Relaxed structures: Sc5Ni2Sn

One point defect at a time was put into Sc5Ni2Sn: Sc vacancy (3-fold site); Ni-on-Sn antisite. The perfect cell has 32 atoms. Its lattice was held, and the atoms relaxed.

A neutral Sc vacancy (3-fold site) in Sc5Ni2Sn (Fmmm), 32-atom cell, relaxed in r2SCAN:
31
Lattice="3.593 3.593 -6.2042 3.593 3.593 6.2042 7.1843 -7.1843 0" pbc="T T T"
Sc 4.754 1.161 -4.505
Sn 7.251 0.1 -3.069
Sn 3.693 3.659 -3.069
Sc 8.291 -2.485 -2.128
Sc 4.795 -1.106 -1.696
Sc 2.486 1.203 -1.696
Sc 12.022 -1.244 -1.527
Sc 9.533 1.245 -1.527
Sc 5.948 2.355 -1.462
Ni 7.96 -4.539 -0.323
Ni 6.237 -2.817 -0.323
Sc 7.161 -7.056 0.022
Sc 3.721 -3.615 0.022
Ni 2.64 -0.952 -0.037
Ni 10.048 -0.729 -0.045
Ni 4.455 0.863 -0.026
Ni 8.121 2.675 0.141
Ni 6.267 4.529 0.141
Sc 10.162 -3.343 0.194
Sc 7.433 -0.615 0.194
Ni 11.894 1.118 0.158
Sc 4.699 -1.118 1.594
Sc 2.474 1.107 1.594
Sc 5.885 2.293 1.629
Sc 6.447 -4.329 1.712
Sc 11.959 -1.163 1.728
Sc 9.614 1.183 1.728
Sn 7.07 -0.018 3.122
Sn 3.574 3.478 3.122
Sc 9.546 -1.231 4.165
Sc 4.685 1.093 4.685

A neutral Sc vacancy (3-fold site) in Sc5Ni2Sn (Fmmm), 32-atom cell, relaxed in PBEsol:
31
Lattice="3.5546 3.5546 -6.1541 3.5546 3.5546 6.1541 7.1064 -7.1064 0" pbc="T T T"
Sc 4.701 1.148 -4.467
Sn 7.184 0.096 -3.047
Sn 3.65 3.631 -3.047
Sc 8.196 -2.464 -2.086
Sc 4.739 -1.089 -1.705
Sc 2.464 1.186 -1.705
Sc 11.88 -1.206 -1.515
Sc 9.454 1.221 -1.515
Sc 5.892 2.339 -1.468
Ni 7.881 -4.504 -0.323
Ni 6.156 -2.778 -0.323
Ni 2.611 -0.943 -0.057
Sc 7.088 -6.975 0.022
Sc 3.684 -3.572 0.022
Ni 9.91 -0.749 -0.023
Ni 4.41 0.857 -0.031
Ni 8.024 2.622 0.139
Ni 6.175 4.471 0.139
Sc 10.111 -3.335 0.174
Sc 7.325 -0.548 0.174
Ni 11.763 1.104 0.172
Sc 4.644 -1.102 1.598
Sc 2.452 1.091 1.598
Sc 5.834 2.28 1.628
Sc 6.41 -4.249 1.729
Sc 11.83 -1.15 1.728
Sc 9.51 1.171 1.728
Sn 6.994 -0.021 3.094
Sn 3.533 3.441 3.094
Sc 9.429 -1.23 4.13
Sc 4.617 1.064 4.628

A neutral Ni-on-Sn antisite in Sc5Ni2Sn (Fmmm), 32-atom cell, relaxed in r2SCAN:
{"group": "C222", "cell": {"a": 10.163, "b": 12.408, "c": 10.16}, "sites": [["Ni", "2a", 0, 0, 0], ["Ni", "4k", 0.25, 0.25, 0.123], ["Ni", "4k", 0.25, 0.25, 0.3804], ["Ni", "8l", 0.1218, 0.2504, 0.7537], ["Sc", "4g", 0, 0.2561, 0], ["Sc", "4h", 0, 0.2463, 0.5], ["Sc", "8l", 0.0856, 0.1123, 0.2396], ["Sc", "8l", 0.0939, 0.385, 0.2511], ["Sc", "8l", 0.2384, 0.1119, 0.9155], ["Sc", "8l", 0.2498, 0.3848, 0.595], ["Sn", "2b", 0, 0.5, 0], ["Sn", "2c", 0, 0.5, 0.5], ["Sn", "2d", 0, 0, 0.5]]}

A neutral Ni-on-Sn antisite in Sc5Ni2Sn (Fmmm), 32-atom cell, relaxed in PBEsol:
{"group": "C222", "cell": {"a": 10.054, "b": 12.308, "c": 10.05}, "sites": [["Ni", "2a", 0, 0, 0], ["Ni", "4k", 0.25, 0.25, 0.1229], ["Ni", "4k", 0.25, 0.25, 0.3805], ["Ni", "8l", 0.1216, 0.2508, 0.7541], ["Sc", "4g", 0, 0.2565, 0], ["Sc", "4h", 0, 0.2466, 0.5], ["Sc", "8l", 0.0852, 0.112, 0.2392], ["Sc", "8l", 0.094, 0.3856, 0.2512], ["Sc", "8l", 0.2377, 0.1113, 0.9156], ["Sc", "8l", 0.2498, 0.3852, 0.5948], ["Sn", "2b", 0, 0.5, 0], ["Sn", "2c", 0, 0.5, 0.5], ["Sn", "2d", 0, 0, 0.5]]}
